Relaxed structures: Au2In3

The outermost plane of In on both faces of a (0001) film of Au2In3 was replaced by Cu, Pd or Sn. The film has 10 atoms in its cell. They relaxed, at the in-plane lattice that an earlier step gave it.

A (0001) film of Au2In3, about 13 Å thick, relaxed in PBEsol (VASP):
10
Lattice="4.4577 0 0 -2.2288 3.8604 0 0 0 24.3915" pbc="T T F"
In 0 2.574 6.628
Au 2.229 1.287 7.502
In 0 0 8.931
Au 2.229 1.287 10.294
In 0 2.574 11.245
In 2.229 1.287 13.146
Au 0 2.574 14.097
In 0 0 15.461
Au 0 2.574 16.89
In 2.229 1.287 17.764

A (0001) film of Au2In3, about 13 Å thick, with Cu for the outermost In, relaxed in PBEsol (VASP):
10
Lattice="4.4577 0 0 -2.2288 3.8604 0 0 0 24.1292" pbc="T T F"
Au 2.229 1.287 7.432
Cu 0 2.574 7.565
In 0 0 8.575
Au 2.229 1.287 10.226
In 0 2.574 11.068
In 2.229 1.287 13.061
Au 0 2.574 13.903
In 0 0 15.554
Cu 2.229 1.287 16.564
Au 0 2.574 16.697

A (0001) film of Au2In3, about 13 Å thick, with Pd for the outermost In, relaxed in PBEsol (VASP):
10
Lattice="4.4577 0 0 -2.2288 3.8604 0 0 0 24.1292" pbc="T T F"
Au 2.229 1.287 7.301
In 0 0 7.805
Pd 0 2.574 8.542
Au 2.229 1.287 10.154
In 0 2.574 11.18
In 2.229 1.287 12.949
Au 0 2.574 13.975
Pd 2.229 1.287 15.587
In 0 0 16.324
Au 0 2.574 16.829

A (0001) film of Au2In3, about 13 Å thick, with Sn for the outermost In, relaxed in PBEsol (VASP):
10
Lattice="4.4577 0 0 -2.2288 3.8604 0 0 0 24.1292" pbc="T T F"
Sn 0 2.574 6.561
Au 2.229 1.287 7.363
In 0 0 8.799
Au 2.229 1.287 10.155
In 0 2.574 11.14
In 2.229 1.287 12.989
Au 0 2.574 13.974
In 0 0 15.33
Au 0 2.574 16.766
Sn 2.229 1.287 17.569
